Relaxed structures: Cd7ZnTe8

One point defect at a time was put into Cd7ZnTe8: Te vacancy (site 1 of 8); Te vacancy (site 3 of 8); O interstitial. The perfect cell has 48 atoms. Its lattice was held, and the atoms relaxed.

Cd7ZnTe8 (P3m1), relaxed in HSE06:
{"group": "P3m1", "cell": {"a": 4.596, "c": 30.228}, "sites": [["Cd", "1b", "1/3", "2/3", 0.1262], ["Cd", "1b", "1/3", "2/3", 0.3792], ["Cd", "1b", "1/3", "2/3", 0.62], ["Cd", "1b", "1/3", "2/3", 0.8732], ["Cd", "1c", "2/3", "1/3", 0.2527], ["Cd", "1c", "2/3", "1/3", 0.7467], ["Cd", "1c", "2/3", "1/3", 0.9997], ["Te", "1b", "1/3", "2/3", 0.0323], ["Te", "1b", "1/3", "2/3", 0.2853], ["Te", "1b", "1/3", "2/3", 0.5259], ["Te", "1b", "1/3", "2/3", 0.7793], ["Te", "1c", "2/3", "1/3", 0.1588], ["Te", "1c", "2/3", "1/3", 0.4118], ["Te", "1c", "2/3", "1/3", 0.6528], ["Te", "1c", "2/3", "1/3", 0.9058], ["Zn", "1c", "2/3", "1/3", 0.5003]]}

A neutral Te vacancy (site 1 of 8) in Cd7ZnTe8 (P3m1), 48-atom cell, relaxed in HSE06:
{"group": "P31m", "cell": {"a": 7.961, "c": 30.228}, "sites": [["Cd", "1a", 0, 0, 0.0329], ["Cd", "1a", 0, 0, 0.2523], ["Cd", "1a", 0, 0, 0.7486], ["Cd", "2b", "1/3", "2/3", 0.2447], ["Cd", "2b", "1/3", "2/3", 0.7526], ["Cd", "2b", "1/3", "2/3", 0.9976], ["Cd", "3c", 0, 0.3007, 0.1178], ["Cd", "3c", 0, 0.3258, 0.8804], ["Cd", "3c", 0, 0.3339, 0.6222], ["Cd", "3c", 0, 0.3381, 0.3765], ["Te", "1a", 0, 0, 0.3455], ["Te", "1a", 0, 0, 0.588], ["Te", "1a", 0, 0, 0.843], ["Te", "2b", "1/3", "2/3", 0.0928], ["Te", "2b", "1/3", "2/3", 0.3405], ["Te", "2b", "1/3", "2/3", 0.588], ["Te", "2b", "1/3", "2/3", 0.8476], ["Te", "3c", 0, 0.3105, 0.9753], ["Te", "3c", 0, 0.324, 0.2131], ["Te", "3c", 0, 0.3343, 0.4715], ["Te", "3c", 0, 0.336, 0.717], ["Zn", "1a", 0, 0, 0.4986], ["Zn", "2b", "1/3", "2/3", 0.4989]]}

A neutral Te vacancy (site 1 of 8) in Cd7ZnTe8 (P3m1), 48-atom cell, relaxed in PBEsol:
{"group": "P31m", "cell": {"a": 7.871, "c": 29.885}, "sites": [["Cd", "1a", 0, 0, 0.0359], ["Cd", "1a", 0, 0, 0.2526], ["Cd", "1a", 0, 0, 0.7485], ["Cd", "2b", "1/3", "2/3", 0.2424], ["Cd", "2b", "1/3", "2/3", 0.7539], ["Cd", "2b", "1/3", "2/3", 0.9994], ["Cd", "3c", 0, 0.2863, 0.1155], ["Cd", "3c", 0, 0.324, 0.8819], ["Cd", "3c", 0, 0.334, 0.6223], ["Cd", "3c", 0, 0.34, 0.3758], ["Te", "1a", 0, 0, 0.3458], ["Te", "1a", 0, 0, 0.5876], ["Te", "1a", 0, 0, 0.8431], ["Te", "2b", "1/3", "2/3", 0.094], ["Te", "2b", "1/3", "2/3", 0.3387], ["Te", "2b", "1/3", "2/3", 0.5876], ["Te", "2b", "1/3", "2/3", 0.8492], ["Te", "3c", 0, 0.3071, 0.977], ["Te", "3c", 0, 0.3211, 0.2113], ["Te", "3c", 0, 0.3347, 0.4712], ["Te", "3c", 0, 0.337, 0.7174], ["Zn", "1a", 0, 0, 0.4979], ["Zn", "2b", "1/3", "2/3", 0.4984]]}

A neutral Te vacancy (site 1 of 8) in Cd7ZnTe8 (P3m1), 48-atom cell, relaxed in r2SCAN:
{"group": "P31m", "cell": {"a": 7.948, "c": 30.215}, "sites": [["Cd", "1a", 0, 0, 0.0352], ["Cd", "1a", 0, 0, 0.2527], ["Cd", "1a", 0, 0, 0.7484], ["Cd", "2b", "1/3", "2/3", 0.2437], ["Cd", "2b", "1/3", "2/3", 0.7532], ["Cd", "2b", "1/3", "2/3", 0.9983], ["Cd", "3c", 0, 0.2929, 0.1165], ["Cd", "3c", 0, 0.3248, 0.8812], ["Cd", "3c", 0, 0.334, 0.6221], ["Cd", "3c", 0, 0.3392, 0.3764], ["Te", "1a", 0, 0, 0.3457], ["Te", "1a", 0, 0, 0.5876], ["Te", "1a", 0, 0, 0.8429], ["Te", "2b", "1/3", "2/3", 0.0933], ["Te", "2b", "1/3", "2/3", 0.3397], ["Te", "2b", "1/3", "2/3", 0.5875], ["Te", "2b", "1/3", "2/3", 0.8483], ["Te", "3c", 0, 0.3086, 0.9761], ["Te", "3c", 0, 0.3226, 0.2122], ["Te", "3c", 0, 0.3345, 0.4716], ["Te", "3c", 0, 0.3366, 0.717], ["Zn", "1a", 0, 0, 0.4984], ["Zn", "2b", "1/3", "2/3", 0.4987]]}

A neutral Te vacancy (site 3 of 8) in Cd7ZnTe8 (P3m1), 48-atom cell, relaxed in HSE06:
{"group": "P31m", "cell": {"a": 7.961, "c": 30.228}, "sites": [["Cd", "1a", 0, 0, 0.0016], ["Cd", "1a", 0, 0, 0.2862], ["Cd", "1a", 0, 0, 0.7462], ["Cd", "2b", "1/3", "2/3", 0.0057], ["Cd", "2b", "1/3", "2/3", 0.2503], ["Cd", "2b", "1/3", "2/3", 0.7463], ["Cd", "3c", 0, 0.3024, 0.3711], ["Cd", "3c", 0, 0.3257, 0.1334], ["Cd", "3c", 0, 0.334, 0.8753], ["Cd", "3c", 0, 0.3361, 0.6172], ["Te", "1a", 0, 0, 0.0959], ["Te", "1a", 0, 0, 0.5852], ["Te", "1a", 0, 0, 0.8412], ["Te", "2b", "1/3", "2/3", 0.1007], ["Te", "2b", "1/3", "2/3", 0.3455], ["Te", "2b", "1/3", "2/3", 0.5819], ["Te", "2b", "1/3", "2/3", 0.841], ["Te", "3c", 0, 0.3101, 0.2283], ["Te", "3c", 0, 0.3257, 0.4666], ["Te", "3c", 0, 0.3339, 0.712], ["Te", "3c", 0, 0.3361, 0.9701], ["Zn", "1a", 0, 0, 0.497], ["Zn", "2b", "1/3", "2/3", 0.4922]]}

A neutral Te vacancy (site 3 of 8) in Cd7ZnTe8 (P3m1), 48-atom cell, relaxed in PBEsol:
{"group": "P31m", "cell": {"a": 7.871, "c": 29.885}, "sites": [["Cd", "1a", 0, 0, 0.0016], ["Cd", "1a", 0, 0, 0.2895], ["Cd", "1a", 0, 0, 0.7456], ["Cd", "2b", "1/3", "2/3", 0.0071], ["Cd", "2b", "1/3", "2/3", 0.2521], ["Cd", "2b", "1/3", "2/3", 0.746], ["Cd", "3c", 0, 0.2884, 0.369], ["Cd", "3c", 0, 0.3239, 0.135], ["Cd", "3c", 0, 0.3341, 0.8756], ["Cd", "3c", 0, 0.3374, 0.6161], ["Te", "1a", 0, 0, 0.0963], ["Te", "1a", 0, 0, 0.5846], ["Te", "1a", 0, 0, 0.841], ["Te", "2b", "1/3", "2/3", 0.1025], ["Te", "2b", "1/3", "2/3", 0.3468], ["Te", "2b", "1/3", "2/3", 0.5799], ["Te", "2b", "1/3", "2/3", 0.8409], ["Te", "3c", 0, 0.3065, 0.2301], ["Te", "3c", 0, 0.3239, 0.465], ["Te", "3c", 0, 0.3342, 0.7111], ["Te", "3c", 0, 0.3371, 0.9707], ["Zn", "1a", 0, 0, 0.4964], ["Zn", "2b", "1/3", "2/3", 0.4898]]}

A neutral Te vacancy (site 3 of 8) in Cd7ZnTe8 (P3m1), 48-atom cell, relaxed in r2SCAN:
{"group": "P31m", "cell": {"a": 7.948, "c": 30.215}, "sites": [["Cd", "1a", 0, 0, 0.0016], ["Cd", "1a", 0, 0, 0.2888], ["Cd", "1a", 0, 0, 0.7458], ["Cd", "2b", "1/3", "2/3", 0.0065], ["Cd", "2b", "1/3", "2/3", 0.2511], ["Cd", "2b", "1/3", "2/3", 0.7461], ["Cd", "3c", 0, 0.2949, 0.3701], ["Cd", "3c", 0, 0.3247, 0.1344], ["Cd", "3c", 0, 0.3341, 0.8754], ["Cd", "3c", 0, 0.3366, 0.6165], ["Te", "1a", 0, 0, 0.0961], ["Te", "1a", 0, 0, 0.5846], ["Te", "1a", 0, 0, 0.841], ["Te", "2b", "1/3", "2/3", 0.1016], ["Te", "2b", "1/3", "2/3", 0.3462], ["Te", "2b", "1/3", "2/3", 0.5806], ["Te", "2b", "1/3", "2/3", 0.8407], ["Te", "3c", 0, 0.3081, 0.2293], ["Te", "3c", 0, 0.3248, 0.466], ["Te", "3c", 0, 0.334, 0.7113], ["Te", "3c", 0, 0.3366, 0.9703], ["Zn", "1a", 0, 0, 0.4967], ["Zn", "2b", "1/3", "2/3", 0.4912]]}

A neutral O interstitial in Cd7ZnTe8 (P3m1), 48-atom cell, relaxed in HSE06:
49
Lattice="0 -7.9613 0 -6.8947 -3.9806 0 0 0 -30.2284" pbc="T T T"
Te -6.873 -9.276 -27.391
Te -4.579 -5.295 -27.391
Te -2.279 -1.318 -27.391
Cd -4.579 -10.604 -26.415
Cd -6.877 -6.625 -26.415
Cd -2.279 -6.623 -26.423
Te -4.619 -10.622 -23.57
Te -2.315 -6.644 -23.575
Te -0.017 -2.67 -23.57
Cd -4.617 -5.317 -22.606
Cd -0.025 -5.322 -22.583
Cd -2.317 -1.34 -22.606
Te -2.338 -9.308 -19.763
Te -4.634 -5.332 -19.763
Te -0.024 -5.321 -19.729
Cd -2.314 -6.643 -18.796
Cd -4.618 -2.689 -18.762
Cd -0.041 -2.655 -18.762
Te -2.812 -6.931 -15.964
Te -4.697 -2.759 -15.926
Te -0.141 -2.688 -15.926
Zn -4.879 -5.331 -15.085
Zn -2.46 -1.56 -15.085
Zn -6.737 -9.197 -14.946
O -1.482 -6.163 -14.842
Te -4.472 -5.198 -12.465
Te -2.141 -1.274 -12.465
Te -6.609 -9.123 -12.3
Cd -2.086 -6.512 -11.712
Cd -6.724 -6.484 -11.36
Cd -4.381 -2.581 -11.36
Te -2.186 -6.569 -8.761
Te -6.781 -6.547 -8.547
Te -4.464 -2.598 -8.547
Cd -6.827 -9.249 -7.679
Cd -2.185 -9.155 -7.632
Cd -4.424 -5.276 -7.632
Te -6.818 -9.244 -4.822
Te -2.211 -9.223 -4.79
Te -4.496 -5.265 -4.79
Cd -4.517 -10.562 -3.844
Cd -6.809 -6.592 -3.844
Cd -2.204 -6.58 -3.795
Te -4.545 -10.584 -0.993
Te -6.842 -6.605 -0.993
Te -2.244 -6.603 -0.959
Cd -6.836 -9.254 -0.006
Cd -4.553 -5.274 -0.009
Cd -2.247 -1.306 -0.009

A neutral O interstitial in Cd7ZnTe8 (P3m1), 48-atom cell, relaxed in PBEsol:
49
Lattice="0 -7.8705 0 -6.8161 -3.9353 0 0 0 -29.8853" pbc="T T T"
Te -6.785 -9.164 -27.075
Te -4.53 -5.23 -27.084
Te -2.25 -1.308 -27.084
Cd -6.795 -6.544 -26.1
Cd -2.252 -6.547 -26.14
Cd -4.521 -2.613 -26.1
Te -4.558 -10.5 -23.283
Te -2.286 -6.567 -23.318
Te -0.012 -2.632 -23.283
Cd -2.286 -9.181 -22.327
Cd -4.55 -5.259 -22.327
Cd -0.028 -5.263 -22.327
Te -2.296 -9.173 -19.51
Te -4.548 -5.273 -19.51
Te -0.012 -5.254 -19.503
Cd -2.253 -6.548 -18.505
Cd -4.552 -2.646 -18.548
Cd -0.024 -2.619 -18.548
Te -2.813 -6.871 -15.71
Te -4.702 -2.745 -15.746
Te -0.184 -2.699 -15.746
Zn -4.891 -5.283 -14.906
Zn -2.477 -1.594 -14.906
Zn -6.677 -9.102 -14.737
O -1.51 -6.119 -14.477
Te -4.445 -5.115 -12.334
Te -2.108 -1.292 -12.334
Te -6.444 -8.967 -12.145
Cd -2.011 -6.408 -11.918
Cd -6.642 -6.374 -11.164
Cd -4.297 -2.565 -11.164
Te -2.168 -6.499 -8.832
Te -6.708 -6.468 -8.403
Te -4.412 -2.575 -8.403
Cd -6.81 -9.179 -7.639
Cd -2.166 -8.978 -7.565
Cd -4.314 -5.257 -7.565
Te -6.756 -9.147 -4.803
Te -2.188 -9.104 -4.751
Te -4.434 -5.213 -4.751
Cd -4.472 -10.44 -3.836
Cd -6.733 -6.524 -3.836
Cd -2.176 -6.503 -3.731
Te -4.496 -10.463 -1.008
Te -6.765 -6.533 -1.008
Te -2.217 -6.527 -0.93
Cd -6.749 -9.143 -0.006
Cd -4.512 -5.209 -0.019
Cd -2.223 -1.303 -0.019

A neutral O interstitial in Cd7ZnTe8 (P3m1), 48-atom cell, relaxed in r2SCAN:
49
Lattice="0 -7.9484 0 -6.8835 -3.9742 0 0 0 -30.2152" pbc="T T T"
Te -6.854 -9.256 -27.372
Te -4.574 -5.282 -27.381
Te -2.273 -1.32 -27.381
Cd -6.863 -6.609 -26.389
Cd -2.275 -6.613 -26.424
Cd -4.567 -2.639 -26.389
Te -2.315 -6.635 -23.57
Te -4.607 -2.66 -23.54
Te -0.018 -2.66 -23.54
Cd -2.314 -9.276 -22.571
Cd -4.601 -5.314 -22.571
Cd -0.031 -5.317 -22.577
Te -2.331 -9.273 -19.722
Te -4.607 -5.331 -19.722
Te -0.021 -5.311 -19.721
Cd -2.283 -6.617 -18.722
Cd -4.61 -2.68 -18.746
Cd -0.037 -2.653 -18.746
Te -2.833 -6.934 -15.885
Te -4.754 -2.773 -15.915
Te -0.19 -2.731 -15.915
Zn -4.943 -5.337 -15.062
Zn -2.505 -1.613 -15.062
Zn -6.753 -9.198 -14.884
O -1.529 -6.182 -14.658
Te -4.494 -5.165 -12.475
Te -2.13 -1.31 -12.475
Te -6.503 -9.053 -12.279
Cd -2.026 -6.468 -12.138
Cd -6.708 -6.437 -11.278
Cd -4.34 -2.591 -11.278
Te -2.18 -6.558 -8.926
Te -6.766 -6.528 -8.495
Te -4.448 -2.595 -8.495
Cd -6.875 -9.268 -7.716
Cd -2.178 -9.055 -7.647
Cd -4.342 -5.308 -7.647
Te -6.814 -9.233 -4.849
Te -2.202 -9.191 -4.802
Te -4.471 -5.26 -4.802
Cd -4.507 -10.539 -3.875
Cd -6.792 -6.582 -3.875
Cd -2.191 -6.564 -3.773
Te -4.536 -10.564 -1.014
Te -6.828 -6.595 -1.014
Te -2.235 -6.589 -0.941
Cd -6.812 -9.232 -0.005
Cd -4.551 -5.258 -0.018
Cd -2.24 -1.312 -0.018
